Relaxed structures: Pb2SSe

The amount of Al in Pb2SSe was varied, by putting it in place of one Pb atom (next to 2 S and 4 Se) in cells of 32, 16 and 8 atoms. In each cell the atoms and the lattice relaxed.

Al substituting for Pb (next to 2 S and 4 Se) in Pb2SSe (C2/m), 6.25% Al, relaxed in r2SCAN (VASP):
{"group": "P-1", "cell": {"a": 9.556, "b": 9.589, "c": 11.296, "alpha": 75.17, "beta": 64.98, "gamma": 72.17}, "sites": [["Al", "1c", 0, 0.5, 0], ["Pb", "1f", 0.5, 0, 0.5], ["Pb", "2i", 0.0508, 0.9262, 0.8276], ["Pb", "2i", 0.1255, 0.378, 0.6239], ["Pb", "2i", 0.1978, 0.8121, 0.4265], ["Pb", "2i", 0.2507, 0.2476, 0.2498], ["Pb", "2i", 0.2928, 0.6803, 0.0698], ["Pb", "2i", 0.3782, 0.1274, 0.871], ["Pb", "2i", 0.4456, 0.5582, 0.6826], ["S", "2i", 0.0227, 0.2809, 0.9166], ["S", "2i", 0.2188, 0.5312, 0.3455], ["S", "2i", 0.2892, 0.9635, 0.1649], ["S", "2i", 0.4621, 0.278, 0.5987], ["Se", "2i", 0.0803, 0.6485, 0.7562], ["Se", "2i", 0.1475, 0.0915, 0.543], ["Se", "2i", 0.3069, 0.4157, 0.971], ["Se", "2i", 0.398, 0.8417, 0.7853]]}

Al substituting for Pb (next to 2 S and 4 Se) in Pb2SSe (C2/m), 6.25% Al, relaxed in PBEsol (VASP):
{"group": "P-1", "cell": {"a": 9.434, "b": 9.467, "c": 11.143, "alpha": 75.26, "beta": 64.96, "gamma": 72.07}, "sites": [["Al", "1c", 0, 0.5, 0], ["Pb", "1f", 0.5, 0, 0.5], ["Pb", "2i", 0.0485, 0.9316, 0.8287], ["Pb", "2i", 0.1241, 0.3788, 0.6253], ["Pb", "2i", 0.1982, 0.8104, 0.43], ["Pb", "2i", 0.2511, 0.2478, 0.2509], ["Pb", "2i", 0.2992, 0.6829, 0.0705], ["Pb", "2i", 0.3746, 0.1276, 0.8738], ["Pb", "2i", 0.4461, 0.5588, 0.6812], ["S", "2i", 0.0234, 0.2765, 0.9163], ["S", "2i", 0.2173, 0.5303, 0.3459], ["S", "2i", 0.2883, 0.9631, 0.1626], ["S", "2i", 0.463, 0.2782, 0.5977], ["Se", "2i", 0.082, 0.6491, 0.7538], ["Se", "2i", 0.1475, 0.0907, 0.5424], ["Se", "2i", 0.3087, 0.4162, 0.9713], ["Se", "2i", 0.3983, 0.8421, 0.7855]]}

Al substituting for Pb (next to 2 S and 4 Se) in Pb2SSe (C2/m), 12.5% Al, relaxed in r2SCAN (VASP):
16
Lattice="2.1371 -7.0077 -0.0562 -4.1774 1.238 -7.2557 4.262 1.2046 -7.3111" pbc="T T T"
Se 0.22 0.55 -13.786
Pb 2.227 -1.449 -12.744
Pb 0.063 1.832 -10.925
S 2.22 -0.068 -9.997
S -2.066 0.276 -9.438
Pb 0.037 -1.894 -9.162
Se -1.809 -4.037 -8.102
Se 2.044 -3.894 -8.121
Al -2.068 1.23 -7.27
Pb 2.152 1.213 -7.297
Se -0.189 -0.511 -6.493
Pb 2.081 -2.778 -5.453
S 0.068 -4.825 -5.157
S 4.221 -4.513 -4.653
Pb 0.021 0.611 -3.642
Pb 0.098 -3.008 -1.887

Al substituting for Pb (next to 2 S and 4 Se) in Pb2SSe (C2/m), 12.5% Al, relaxed in PBEsol (VASP):
16
Lattice="2.1171 -6.9039 -0.04 -4.1196 1.2414 -7.1634 4.2248 1.2039 -7.2314" pbc="T T T"
Se 0.253 0.592 -13.621
Pb 2.228 -1.397 -12.562
Pb 0.079 1.834 -10.796
S 2.207 -0.045 -9.884
S -2.032 0.264 -9.368
Pb 0.047 -1.839 -9.071
Se -1.783 -3.945 -7.998
Se 2.022 -3.828 -8.011
Al -2.033 1.232 -7.18
Pb 2.139 1.213 -7.214
Se -0.167 -0.495 -6.402
Pb 2.077 -2.66 -5.374
S 0.083 -4.704 -5.033
S 4.188 -4.432 -4.585
Pb 0.026 0.611 -3.599
Pb 0.093 -3.022 -1.863

Al substituting for Pb (next to 2 S and 4 Se) in Pb2SSe (C2/m), 25% Al, relaxed in r2SCAN (VASP):
8
Lattice="-4.0349 0 0 0 -1.2163 7.5832 2.0175 6.653 -0.0137" pbc="T T T"
Al -2.017 0 0
Se -2.017 4.966 0.651
Pb 0 2.898 1.943
S -2.017 0.858 2.165
Pb 0 -0.608 3.792
S 0 4.578 5.404
Pb -2.017 2.539 5.627
Se 0 0.471 6.919

Al substituting for Pb (next to 2 S and 4 Se) in Pb2SSe (C2/m), 25% Al, relaxed in PBEsol (VASP):
8
Lattice="-4.005 0 0 0 -1.2211 7.413 2.0025 6.5949 -0.0269" pbc="T T T"
Al -2.003 0 0
Se -2.003 4.922 0.646
Pb 0 2.91 1.935
S -2.003 0.88 2.158
Pb 0 -0.611 3.706
S 0 4.494 5.229
Pb -2.003 2.464 5.451
Se 0 0.452 6.74
